Relaxed structures: Cs2Se

Films of Cs2Se with (001) faces were cut to different thicknesses. Each has the bulk's composition, and bare surfaces. The in-plane lattice was held at the bulk's, and all atoms relaxed.

Cs2Se (Pnma), relaxed in PBEsol (Quantum ESPRESSO):
{"group": "Pnma", "cell": {"a": 8.769, "b": 5.432, "c": 10.664}, "sites": [["Cs", "4c", 0.0274, 0.25, 0.6727], ["Cs", "4c", 0.1454, 0.25, 0.0731], ["Se", "4c", 0.2448, 0.25, 0.3874]]}

The (001) surface of Cs2Se (Pnma), 5.3 Å film, relaxed in r2SCAN (VASP):
6
Lattice="5.5603 0 0 0 8.9179 0 0 0 16.6845" pbc="T T F"
Cs 4.17 0.821 6.721
Cs 1.39 5.282 6.723
Se 1.39 2.229 8.34
Se 4.17 6.689 8.344
Cs 4.17 3.636 9.962
Cs 1.39 8.096 9.964

The (001) surface of Cs2Se (Pnma), 5.3 Å film, relaxed in PBEsol (Quantum ESPRESSO):
6
Lattice="5.4316 0 0 0 8.7723 0 0 0 16.6845" pbc="T T F"
Cs 4.074 0.8 6.742
Cs 1.358 5.188 6.744
Se 1.358 2.193 8.34
Se 4.074 6.58 8.344
Cs 4.074 3.584 9.94
Cs 1.358 7.973 9.943

The (001) surface of Cs2Se (Pnma), 10.7 Å film, relaxed in r2SCAN (VASP):
12
Lattice="5.5603 0 0 0 8.9179 0 0 0 22.0274" pbc="T T F"
Cs 4.17 0.279 6.43
Cs 1.39 5.6 7.218
Se 1.39 2.111 7.402
Se 4.17 6.721 9.193
Cs 4.17 3.134 9.307
Cs 1.39 8.909 10.198
Cs 1.39 4.45 11.83
Cs 4.17 7.593 12.72
Se 4.17 2.262 12.835
Se 1.39 6.57 14.625
Cs 1.39 1.141 14.81
Cs 4.17 4.738 15.598

The (001) surface of Cs2Se (Pnma), 10.7 Å film, relaxed in PBEsol (Quantum ESPRESSO):
12
Lattice="5.4316 0 0 0 8.7723 0 0 0 22.0274" pbc="T T F"
Cs 4.074 0.281 6.512
Cs 1.358 5.496 7.281
Se 1.358 2.081 7.476
Se 4.074 6.612 9.218
Cs 4.074 3.095 9.349
Cs 1.358 8.752 10.194
Cs 1.358 4.366 11.834
Cs 4.074 7.482 12.679
Se 4.074 2.226 12.809
Se 1.358 6.467 14.552
Cs 1.358 1.109 14.746
Cs 4.074 4.667 15.516

The (001) surface of Cs2Se (Pnma), 16.0 Å film, relaxed in r2SCAN (VASP):
18
Lattice="5.5603 0 0 0 8.9179 0 0 0 27.3702" pbc="T T F"
Cs 4.17 0.33 6.393
Cs 1.39 5.71 7.224
Se 1.39 2.192 7.294
Cs 4.17 3.236 9.166
Se 4.17 6.805 9.229
Cs 1.39 0.17 10.187
Cs 1.39 4.605 11.782
Se 4.17 2.287 12.595
Cs 4.17 7.593 12.762
Cs 1.39 1.325 14.608
Se 1.39 6.631 14.775
Cs 4.17 4.313 15.589
Cs 4.17 8.748 17.183
Se 1.39 2.112 18.141
Cs 1.39 5.682 18.204
Cs 4.17 3.207 20.146
Se 4.17 6.725 20.076
Cs 1.39 8.588 20.977

The (001) surface of Cs2Se (Pnma), 16.0 Å film, relaxed in PBEsol (Quantum ESPRESSO):
18
Lattice="5.4316 0 0 0 8.7723 0 0 0 27.3702" pbc="T T F"
Cs 4.074 0.306 6.535
Se 1.358 2.141 7.419
Cs 1.358 5.587 7.355
Cs 4.074 3.178 9.256
Se 4.074 6.676 9.324
Cs 1.358 0.153 10.244
Cs 1.358 4.532 11.833
Se 4.074 2.246 12.611
Cs 4.074 7.483 12.784
Cs 1.358 1.289 14.587
Se 1.358 6.526 14.759
Cs 4.074 4.241 15.537
Cs 4.074 8.619 17.126
Se 1.358 2.096 18.046
Cs 1.358 5.594 18.114
Cs 4.074 3.185 20.015
Se 4.074 6.632 19.952
Cs 1.358 8.466 20.836

The (001) surface of Cs2Se (Pnma), 21.4 Å film, relaxed in r2SCAN (VASP):
24
Lattice="5.5603 0 0 0 8.9179 0 0 0 32.7131" pbc="T T F"
Cs 4.17 0.278 6.347
Se 1.39 2.145 7.237
Cs 1.39 5.669 7.193
Cs 4.17 3.195 9.106
Se 4.17 6.76 9.207
Cs 1.39 0.137 10.144
Cs 1.39 4.573 11.755
Se 4.17 2.24 12.52
Cs 4.17 7.533 12.741
Cs 1.39 1.263 14.491
Se 1.39 6.591 14.783
Cs 4.17 4.204 15.572
Cs 4.17 8.663 17.141
Se 1.39 2.132 17.93
Cs 1.39 5.722 18.222
Cs 4.17 3.074 19.972
Se 4.17 6.699 20.194
Cs 1.39 0.114 20.958
Cs 1.39 4.596 22.569
Se 4.17 2.301 23.506
Cs 4.17 7.654 23.607
Cs 1.39 1.21 25.52
Se 1.39 6.604 25.476
Cs 4.17 4.737 26.366

The (001) surface of Cs2Se (Pnma), 21.4 Å film, relaxed in PBEsol (Quantum ESPRESSO):
24
Lattice="5.4316 0 0 0 8.7723 0 0 0 32.7131" pbc="T T F"
Cs 4.074 0.277 6.544
Se 1.358 2.118 7.412
Cs 1.358 5.568 7.374
Cs 4.074 3.16 9.245
Se 4.074 6.653 9.347
Cs 1.358 0.14 10.248
Cs 1.358 4.499 11.861
Se 4.074 2.199 12.58
Cs 4.074 7.425 12.812
Cs 1.358 1.219 14.521
Se 1.358 6.479 14.824
Cs 4.074 4.124 15.567
Cs 4.074 8.51 17.146
Se 1.358 2.093 17.889
Cs 1.358 5.605 18.192
Cs 4.074 3.039 19.901
Se 4.074 6.585 20.134
Cs 1.358 0.113 20.852
Cs 1.358 4.527 22.465
Se 4.074 2.267 23.366
Cs 4.074 7.546 23.469
Cs 1.358 1.182 25.339
Se 1.358 6.504 25.302
Cs 4.074 4.663 26.169
